Relaxed structures: Ba4Au2AsP

In Ba4Au2AsP, one P atom in 4 was replaced by Si, S or Te. All runs used one cell of 32 atoms, in which the atoms and the lattice relaxed.

Ba4Au2AsP (P2/m), relaxed in r2SCAN+D3(BJ):
{"group": "P2/m", "cell": {"a": 8.011, "b": 4.735, "c": 8.206, "beta": 110.02}, "sites": [["As", "1e", 0.5, 0.5, 0], ["Au", "1a", 0, 0, 0], ["Au", "1f", 0, 0.5, 0.5], ["Ba", "2m", 0.2751, 0, 0.7544], ["Ba", "2n", 0.2763, 0.5, 0.2623], ["P", "1g", 0.5, 0, 0.5]]}

Si substituting for P in Ba4Au2AsP (P2/m), 1 in 4, spin-polarized, relaxed in r2SCAN:
{"group": "C2/m", "cell": {"a": 18.692, "b": 9.619, "c": 13.397, "beta": 91.12}, "sites": [["As", "8j", 0.1253, 0.25, 0.7507], ["Au", "2c", 0, 0, 0.5], ["Au", "2d", 0, 0.5, 0.5], ["Au", "4i", 0.2459, 0, 0.9992], ["Au", "8j", 0.1243, 0.251, 0.251], ["Ba", "4i", 0.0078, 0, 0.754], ["Ba", "4i", 0.008, 0.5, 0.7607], ["Ba", "4i", 0.2422, 0, 0.7383], ["Ba", "4i", 0.2435, 0.5, 0.74], ["Ba", "8j", 0.1175, 0.2612, 0.9934], ["Ba", "8j", 0.1357, 0.2518, 0.5079], ["P", "2b", 0, 0.5, 0], ["P", "4i", 0.2487, 0, 0.4987], ["Si", "2a", 0, 0, 0]]}

Si substituting for P in Ba4Au2AsP (P2/m), 1 in 4, spin-polarized, relaxed in PBEsol:
{"group": "C2/m", "cell": {"a": 18.189, "b": 9.493, "c": 13.147, "beta": 92.43}, "sites": [["As", "8j", 0.1262, 0.2505, 0.7508], ["Au", "2c", 0, 0, 0.5], ["Au", "2d", 0, 0.5, 0.5], ["Au", "4i", 0.2441, 0, 0.9985], ["Au", "8j", 0.1231, 0.2501, 0.25], ["Ba", "4i", 0.0067, 0.5, 0.7588], ["Ba", "4i", 0.0073, 0, 0.7517], ["Ba", "4i", 0.245, 0, 0.7398], ["Ba", "4i", 0.2465, 0.5, 0.7418], ["Ba", "8j", 0.1198, 0.2623, 0.9949], ["Ba", "8j", 0.134, 0.2518, 0.5059], ["P", "2b", 0, 0.5, 0], ["P", "4i", 0.2486, 0, 0.4989], ["Si", "2a", 0, 0, 0]]}

Si substituting for P in Ba4Au2AsP (P2/m), 1 in 4, spin-polarized, relaxed in r2SCAN+D3(BJ):
{"group": "C2/m", "cell": {"a": 18.494, "b": 9.573, "c": 13.296, "beta": 91.56}, "sites": [["As", "8j", 0.1255, 0.25, 0.7509], ["Au", "2c", 0, 0, 0.5], ["Au", "2d", 0, 0.5, 0.5], ["Au", "4i", 0.2453, 0, 0.9988], ["Au", "8j", 0.124, 0.2508, 0.251], ["Ba", "4i", 0.0073, 0, 0.7536], ["Ba", "4i", 0.0075, 0.5, 0.76], ["Ba", "4i", 0.2431, 0, 0.7388], ["Ba", "4i", 0.2443, 0.5, 0.7409], ["Ba", "8j", 0.1183, 0.2613, 0.9942], ["Ba", "8j", 0.135, 0.2518, 0.5074], ["P", "2b", 0, 0.5, 0], ["P", "4i", 0.2486, 0, 0.4986], ["Si", "2a", 0, 0, 0]]}

S substituting for P in Ba4Au2AsP (P2/m), 1 in 4, relaxed in r2SCAN:
{"group": "C2/m", "cell": {"a": 18.866, "b": 9.446, "c": 13.369, "beta": 90.13}, "sites": [["As", "8j", 0.1232, 0.2481, 0.7525], ["Au", "2c", 0, 0, 0.5], ["Au", "2d", 0, 0.5, 0.5], ["Au", "4i", 0.2489, 0, 0.0004], ["Au", "8j", 0.1255, 0.2476, 0.2481], ["Ba", "4i", 0.0061, 0.5, 0.7594], ["Ba", "4i", 0.0068, 0, 0.759], ["Ba", "4i", 0.2411, 0.5, 0.7385], ["Ba", "4i", 0.2424, 0, 0.7385], ["Ba", "8j", 0.1157, 0.2531, 0.9926], ["Ba", "8j", 0.135, 0.2498, 0.5076], ["P", "2b", 0, 0.5, 0], ["P", "4i", 0.2497, 0.5, 0.5001], ["S", "2a", 0, 0, 0]]}

S substituting for P in Ba4Au2AsP (P2/m), 1 in 4, relaxed in PBEsol:
{"group": "C2/m", "cell": {"a": 18.476, "b": 9.293, "c": 13.127, "beta": 90.49}, "sites": [["As", "8j", 0.123, 0.248, 0.7524], ["Au", "2c", 0, 0, 0.5], ["Au", "2d", 0, 0.5, 0.5], ["Au", "4i", 0.249, 0, 0.0002], ["Au", "8j", 0.1257, 0.2479, 0.2487], ["Ba", "4i", 0.0045, 0.5, 0.7582], ["Ba", "4i", 0.0051, 0, 0.7584], ["Ba", "4i", 0.2424, 0.5, 0.7399], ["Ba", "4i", 0.2438, 0, 0.7396], ["Ba", "8j", 0.1167, 0.2525, 0.9942], ["Ba", "8j", 0.1337, 0.2498, 0.5062], ["P", "2b", 0, 0.5, 0], ["P", "4i", 0.2497, 0.5, 0.5002], ["S", "2a", 0, 0, 0]]}

S substituting for P in Ba4Au2AsP (P2/m), 1 in 4, relaxed in r2SCAN+D3(BJ):
{"group": "C2/m", "cell": {"a": 18.702, "b": 9.387, "c": 13.27, "beta": 90.32}, "sites": [["As", "8j", 0.1231, 0.248, 0.7524], ["Au", "2c", 0, 0, 0.5], ["Au", "2d", 0, 0.5, 0.5], ["Au", "4i", 0.2489, 0, 0.0004], ["Au", "8j", 0.1257, 0.2478, 0.2484], ["Ba", "4i", 0.0055, 0.5, 0.7588], ["Ba", "4i", 0.0061, 0, 0.7586], ["Ba", "4i", 0.2415, 0.5, 0.7391], ["Ba", "4i", 0.2429, 0, 0.739], ["Ba", "8j", 0.1162, 0.2529, 0.9931], ["Ba", "8j", 0.1344, 0.2498, 0.5071], ["P", "2b", 0, 0.5, 0], ["P", "4i", 0.2497, 0.5, 0.5001], ["S", "2a", 0, 0, 0]]}

Te substituting for P in Ba4Au2AsP (P2/m), 1 in 4, relaxed in r2SCAN:
{"group": "C2/m", "cell": {"a": 18.87, "b": 9.559, "c": 13.453, "beta": 90.84}, "sites": [["As", "8j", 0.1259, 0.2507, 0.751], ["Au", "2c", 0, 0, 0.5], ["Au", "2d", 0, 0.5, 0.5], ["Au", "4i", 0.2436, 0, 0.0003], ["Au", "8j", 0.1235, 0.249, 0.2481], ["Ba", "4i", 0.0076, 0.5, 0.7587], ["Ba", "4i", 0.0106, 0, 0.7464], ["Ba", "4i", 0.2433, 0, 0.7375], ["Ba", "4i", 0.2444, 0.5, 0.737], ["Ba", "8j", 0.121, 0.2682, 0.9907], ["Ba", "8j", 0.1358, 0.2526, 0.5072], ["P", "2b", 0, 0.5, 0], ["P", "4i", 0.2487, 0, 0.5003], ["Te", "2a", 0, 0, 0]]}

Te substituting for P in Ba4Au2AsP (P2/m), 1 in 4, relaxed in PBEsol:
{"group": "C2/m", "cell": {"a": 18.438, "b": 9.417, "c": 13.207, "beta": 91.38}, "sites": [["As", "8j", 0.1262, 0.2507, 0.7514], ["Au", "2c", 0, 0, 0.5], ["Au", "2d", 0, 0.5, 0.5], ["Au", "4i", 0.2422, 0, 0.9994], ["Au", "8j", 0.1232, 0.2491, 0.2483], ["Ba", "4i", 0.0063, 0.5, 0.7576], ["Ba", "4i", 0.0092, 0, 0.7456], ["Ba", "4i", 0.2451, 0, 0.7382], ["Ba", "4i", 0.2463, 0.5, 0.7389], ["Ba", "8j", 0.1224, 0.2688, 0.9927], ["Ba", "8j", 0.1344, 0.2529, 0.5058], ["P", "2b", 0, 0.5, 0], ["P", "4i", 0.2485, 0, 0.4999], ["Te", "2a", 0, 0, 0]]}

Te substituting for P in Ba4Au2AsP (P2/m), 1 in 4, relaxed in r2SCAN+D3(BJ):
{"group": "C2/m", "cell": {"a": 18.689, "b": 9.503, "c": 13.358, "beta": 91.08}, "sites": [["As", "8j", 0.1256, 0.2507, 0.7509], ["Au", "2c", 0, 0, 0.5], ["Au", "2d", 0, 0.5, 0.5], ["Au", "4i", 0.2428, 0, 0.0002], ["Au", "8j", 0.1238, 0.2492, 0.2478], ["Ba", "4i", 0.0068, 0.5, 0.7583], ["Ba", "4i", 0.0097, 0, 0.7461], ["Ba", "4i", 0.2436, 0, 0.7379], ["Ba", "4i", 0.2448, 0.5, 0.7376], ["Ba", "8j", 0.1216, 0.2684, 0.9911], ["Ba", "8j", 0.1352, 0.2527, 0.5066], ["P", "2b", 0, 0.5, 0], ["P", "4i", 0.2487, 0, 0.5002], ["Te", "2a", 0, 0, 0]]}
